Computed properties of MnNiAgIn (P4mm)

This crystal was modelled from MnNiAgGa (P4mm; itself made from MnZn by substitution) by replacing Ga by In.

We optimised the atoms and lattice with plane-wave PBE in GPAW, keeping the symmetry. We then ran LAK (VASP) on the result.

Computing times, on virtual CPUs of a shared server
Method | k-points | One run
PBE (GPAW) | 13×13×6 | 98 s on 8 CPUs
LAK (VASP) | 13×13×6 | not given
One run is the wall time to compute the 4-atom cell from scratch, at fixed geometry with those k-points, plus any analysis of its bands, orbitals and charges, which differs between methods.

The cell's proportions changed by 37% as it relaxed. The density of states is a broadened average over interpolated bands, and can be 20% or more from the value at the Fermi level itself. The formation energy's elemental references include antiferromagnetic fcc Mn. The Fermi velocity is from interpolated bands, which at times puts it 10 to 20% too low. Bulk MnNiAgIn was computed with parallel spins. At its relaxed geometry under PBE, one antiparallel start ends about 40 meV per magnetic atom lower, so the moment, gap and stability given are not the ground state's.

{"space_group": "P4mm (No. 99)", "abc_angstrom": [3.326, 3.326, 5.822], "angles": [90, 90, 90], "sites": [["Mn", "1a", 0, 0, 0.4855], ["Ni", "1a", 0, 0, 0.9966], ["In", "1b", 0.5, 0.5, 0.7693], ["Ag", "1b", 0.5, 0.5, 0.2486]]}

Property | PBE | LAK
Formation energy (eV/atom) | 0.157 | n/a
Spin moment per atom (μB) | 0.96 | 1.03
Volume per atom (Å³) | 16.10 | n/a
Density of states at E_F (states/eV per atom) | 0.69 | 0.46
Mean Fermi velocity (10⁵ m/s) | 3.4 | 5.4

It has no band gap in PBE, and the states at the Fermi level are mainly Mn d and Ni d. The machine-learned potential MACE-MPA-0 has no result, as it relaxes the parent to another structure.

In PBE it is unstable against its elements.